Crystal record: MnTc2VO8 (Cmcm)

The starting structure is that of VReO4 (P21/m), with the V on one of its sites replaced by Mn, and Re replaced by Tc.

VASP relaxed the atoms and the lattice in PBE+U, with PBE PAW potentials (O, V_pv, Mn_pv, Tc_pv), a 520 eV cutoff, Gaussian smearing of 0.05 eV, U = 3.25 eV on V d, U = 3.9 eV on Mn d and 4×4×4 k-points along the computed cell's own vectors. r2SCAN was run once at that geometry, with no U, from the same starting spins. The spins are collinear and spin–orbit coupling is left out, so no moment has an orbital part. An atom's moment is the part within a sphere round it, so the atoms' moments needn't add up to the cell's. In a test, such moments on V to Ni lay typically 0.2 to 0.4 μB from measured ordered moments. In a test, a search of spin orders like the one below ended with antiparallel spins for three in four known antiferromagnets, and with parallel ones for seven in eight ferromagnets.

Computing times, on virtual CPUs of a shared Intel Xeon server
Method | k-points | Work | Runs | Total CPU time
PBE+U (VASP) | 4×4×4 | 1 cell of 24 atoms, relaxed | 8 | 10 h
r2SCAN (VASP) | 4×4×4 | 1 cell of 24 atoms, fixed geometry | 1 | 79 min
A total includes any relaxation, mostly from another method's geometry, and further runs for band edges, spin states, other properties or references, whose cells and meshes can differ.

In a metal, r2SCAN tends to overstate moments. The PBE+U formation energy is against the pure elements, each relaxed by the same method but with no U on V or Mn. It includes the fitted corrections of Wang et al. (2021) that the Materials Project uses: −0.687 eV for each O, −1.700 eV for each V and −1.668 eV for each Mn. In a test on known compounds, such values lay typically 0.05 eV per atom from measured enthalpies, and over 0.18 in one case of ten. It doesn't show whether the crystal is stable against other compounds.

The crystal is orthorhombic, Cmcm (No. 63), with a = 5.829 Å, b = 13.693 Å, c = 6.570 Å. These and the sites are of the conventional cell, and the computed one has 24 atoms.

Element | Site | Position | Spin moment in PBE+U (μB) | Spin moment in r2SCAN (μB)
O | 4c | 0, 0.0136, 1/4 | 0.00 | 0.06
O | 4c | 0, 0.7187, 1/4 | −0.01 | −0.03
O | 4c | 0, 0.5389, 1/4 | 0.02 | 0.03
O | 4c | 0, 0.2292, 1/4 | 0.00 | 0.07
O | 16h | 0.2714, 0.3735, 0.0388 | −0.06 | −0.01
V | 4c | 0, 0.1397, 3/4 | 1.29 | 1.28
Mn | 4c | 0, 0.3845, 1/4 | 4.40 | 4.18
Tc | 8g | 0.2237, 0.1229, 1/4 | 0.04 | 1.02

Property | Method and value
Net spin moment of the 24-atom cell | PBE+U gives 11.55 μB, r2SCAN gives 15.93 μB
Formation energy | PBE+U gives −2.093 eV/atom
Volume | PBE+U gives 10.93 Å³ per atom

In PBE+U the state given has parallel spins, and no gap or one of under 0.1 eV. Its spins started with sizes of 3 μB on V, 5 μB on Mn and 2 μB on Tc. The crystal was first relaxed from a start with parallel spins, and two other patterns of signs were then tried at that geometry. The first state is the one given. The nearest other had antiparallel spins that cancel, and lay 8 meV per atom of Mn or V above it. So small a difference leaves the true order open. The relaxation kept the symmetry of the atoms and their starting spins. Any distortions of under 0.02 Å were then averaged out. The crystal started in the space group P21/m and ended in Cmcm. r2SCAN reached another spin state than PBE+U did.